Relaxed structures: RhCo2

Films of RhCo2 with (010) faces were cut to different thicknesses. Each has the bulk's composition, and bare surfaces. The in-plane lattice was held at the bulk's, and all atoms relaxed.

The (010) surface of RhCo2 (Immm), 3.6 Å film, spin-polarized, relaxed in PBE (VASP):
6
Lattice="7.8005 0 0 0 2.6137 0 0 0 14.7941" pbc="T T F"
Rh 3.9 1.307 6.486
Co 1.292 1.307 6.66
Co 6.508 1.307 6.66
Co 2.608 0 8.134
Co 5.193 0 8.134
Rh 0 0 8.308

The (010) surface of RhCo2 (Immm), 5.4 Å film, spin-polarized, relaxed in PBE (VASP):
9
Lattice="7.8005 0 0 0 2.6137 0 0 0 16.5882" pbc="T T F"
Rh 3.9 1.307 6.482
Co 1.355 1.307 6.576
Co 6.445 1.307 6.576
Rh 0 0 8.294
Co 2.616 0 8.294
Co 5.185 0 8.294
Co 1.355 1.307 10.012
Co 6.445 1.307 10.012
Rh 3.9 1.307 10.106

The (010) surface of RhCo2 (Immm), 7.2 Å film, spin-polarized, relaxed in PBE (VASP):
12
Lattice="7.8005 0 0 0 2.6137 0 0 0 18.3823" pbc="T T F"
Rh 3.9 1.307 6.502
Co 1.349 1.307 6.587
Co 6.452 1.307 6.587
Rh 0 0 8.257
Co 2.592 0 8.25
Co 5.208 0 8.25
Co 1.308 1.307 10.132
Rh 3.9 1.307 10.126
Co 6.493 1.307 10.132
Co 2.551 0 11.795
Co 5.249 0 11.795
Rh 0 0 11.88

The (010) surface of RhCo2 (Immm), 9.0 Å film, spin-polarized, relaxed in PBE (VASP):
15
Lattice="7.8005 0 0 0 2.6137 0 0 0 20.1764" pbc="T T F"
Rh 3.9 1.307 6.48
Co 1.341 1.307 6.573
Co 6.46 1.307 6.573
Co 2.597 0 8.249
Co 5.204 0 8.249
Rh 0 0 8.281
Co 1.341 1.307 10.088
Rh 3.9 1.307 10.088
Co 6.459 1.307 10.088
Rh 0 0 11.896
Co 2.597 0 11.928
Co 5.204 0 11.928
Co 1.341 1.307 13.603
Co 6.46 1.307 13.603
Rh 3.9 1.307 13.696
